Monoclinic SrMgO4 from first principles

This crystal was modelled from SrCaO4 (C2) by replacing Ca by Mg.

Our DFT code relaxed the cell in r2SCAN, with our DFT code's soft PAW datasets, plane waves to 500 eV, Gaussian smearing of 0.02 eV. That geometry also served for the hybrid HSE06 (VASP).

Computing times, on virtual CPUs of a shared AMD EPYC server
Method | k-points | One run
r2SCAN (our DFT code) | 8×8×4 | 35 s on 1 CPU
r2SCAN (VASP) | 8×8×4 | not given
r2SCAN+rVV10 (VASP) | 8×8×4 | not given
DD-RSH-CAM (our DFT code) | 5×5×2 | 30 s on 1 CPU
HSE06 (VASP) | 5×5×2 | not given
RPA@r2SCAN (VASP) | n/a | not given
HSE06+BSE (VASP) | 9×9×5 | not given
One run is the wall time to compute the 6-atom cell from scratch, at fixed geometry with those k-points, plus any analysis of its bands, orbitals and charges, which differs between methods. One run of DD-RSH-CAM (our DFT code) leaves out the run for its permittivity. The time of a method with +BSE in its name includes its semilocal bands and screening, but not the run whose gap it borrows. The RPA's time for a cell covers about twenty starts of its program, on the primitive cell and several k-meshes, which count as one run.

For the thermal conductivity, force constants were fitted to randomly displaced supercells, with k-meshes of their own, for the phonons' Boltzmann equation with three-phonon, four-phonon and isotope scattering. The crystal is perfect, ordered and at its 0 K volume, and conduction and scattering by electrons are left out. With r2SCAN or PBEsol, half of about 90 measured crystals came within a fifth and nine in ten within a factor of 2, not counting the softest and most anharmonic, for which no value is given. Heat that tunnels between modes is added, by Wigner's formula. A random alloy can conduct several times less than an ordered one, and tens of times less if its masses differ widely. A learned potential lacks long-range dipole forces, and is typically 10 to 25% from DFT.

Property | Method and value
Band gap (eV) | r2SCAN gives 3.47, HSE06 gives 4.93
Formation energy (eV/atom) | r2SCAN gives −1.821
Volume per atom (Å³) | r2SCAN gives 12.24
Mean lattice thermal conductivity at 300 K (W/(m K)) | r2SCAN gives 3.99

In r2SCAN the gap is indirect; the valence edge is mainly O p. The hybrid DD-RSH-CAM in our DFT code disagrees on the band gap, giving 7.40 eV. VdW-DF2 in the program VASP disagrees on the volume per atom, giving 13.11 Å³. Excitons were added by the Bethe-Salpeter equation (HSE06+BSE, in VASP), on r2SCAN bands moved rigidly to the gap of HSE06. In tests, such excitons' binding energies lay 10 to 90% above those of published calculations. The ions are held still. In a polar crystal their screening weakens the real binding, at times severalfold if it is well under 1 eV. HSE06's gap is often 1 to 3 eV too narrow in a wide-gap crystal, and about 1 eV in a thin film, which puts the excitons too low by as much, and an index up to 15% too high. In HSE06+BSE, the lowest direct exciton's binding energy is 2.92 eV and the lowest bright exciton's energy is 4.55 eV. The binding energy counts from the smallest direct gap, and that exciton is dark or weak. The cohesive energies that follow leave out zero-point motion and spin-orbit coupling. Auxiliary-field quantum Monte Carlo (AFQMC, in our DFT code with VASP) gives a cohesive energy of 4.22 ± 0.09 eV/atom at the r2SCAN geometry, while PBEsol gives 4.57, r2SCAN gives 4.28, Hartree-Fock gives 2.21 and the RPA on Hartree-Fock's orbitals gives 3.80.

At 0 K, r2SCAN finds no imaginary vibration at the zone centre. The RPA's numerical error is about 5 meV per atom in a crystal with a clear gap and 15 in one without, or at times three times that, so it doesn't resolve smaller differences. In RPA@r2SCAN (VASP), at the r2SCAN geometry, this crystal's formation energy from the elements is −1.907 eV/atom.

The crystal is monoclinic (C2). Its primitive cell in fractional coordinates:
a, b, c = 3.772, 3.772, 6.671 Å; α, β, γ = 113.08°, 113.08°, 60.18°
O 0.2044 0.2486 0.7837
O 0.7514 0.7956 0.2163
O 0.4929 0.0003 0.6287
O 0.9997 0.5071 0.3713
Mg 0.6717 0.3283 0.5
Sr 0.9879 0.0121 0